Computed properties of Ti2Mn3PdCd2 (Fmmm)

Ti2Mn3PdCd2 was built from TiMn2Al (P4/mmm) by replacing Al by Cd, then replacing 25% of the Mn by Pd in an ordered pattern.

How was it computed?
Structure relaxed by PBEsol in the program Quantum ESPRESSO. Relaxed separately: the machine-learned potential PET-OMat-S.

Computing times, on virtual CPUs of a shared AMD EPYC server
Method | k-points | One run
PBEsol (Quantum ESPRESSO) | 9×9×9 | 7.4 min on 16 CPUs
r2SCAN (VASP) | 9×9×9 | not given
PET-OMat-S | n/a | under 1 s on 1 CPU
PBEsol+DMFT (w2dynamics) | 8×8×8 | not given
One run is the wall time to compute the 8-atom cell from scratch, at fixed geometry with those k-points, plus any analysis of its bands, orbitals and charges, which differs between methods. DMFT's k-points and times are for primitive cells, which can have fewer atoms, and one run covers its bands and all the iterations of its loop.

The formation energy's elemental references include antiferromagnetic fcc Mn. The spins were started parallel, and another order may lie lower.

Where are the atoms?
data_Ti2Mn3PdCd2
_symmetry_space_group_name_H-M 'Fmmm'
_symmetry_Int_Tables_number 69
_cell_length_a 6.904
_cell_length_b 8.235
_cell_length_c 8.314
_cell_angle_alpha 90
_cell_angle_beta 90
_cell_angle_gamma 90
loop_
_atom_site_label
_atom_site_fract_x
_atom_site_fract_y
_atom_site_fract_z
Cd1 0.25 0.25 0
Ti1 0.25 0 0.25
Pd1 0 0 0.5
Mn1 0 0 0
Mn2 0 0.25 0.25

What does the calculation predict?
Property | Method and value
Formation energy (eV/atom) | PET-OMat-S gives 0.003
Volume per atom (Å³) | PET-OMat-S gives 15.74
Bulk modulus (GPa) | PET-OMat-S gives 102

Dynamical mean-field theory (PBEsol+DMFT in w2dynamics; U = 6 eV and J = 0.76 eV on Mn d; U = 5.1 eV and J = 0.7 eV on Pd d; U = 3.7 eV and J = 0.57 eV on Ti d) describes the paramagnet at 600 K. Such results depend on U and J. The paramagnet is a metal whose carriers scatter strongly off the large moments of Mn, so no mass enhancement is given. It has unscreened d moments of up to 2.2 μB.

What is known of its stability?
At 0 K, PET-OMat-S finds a vibration that is very soft or unstable.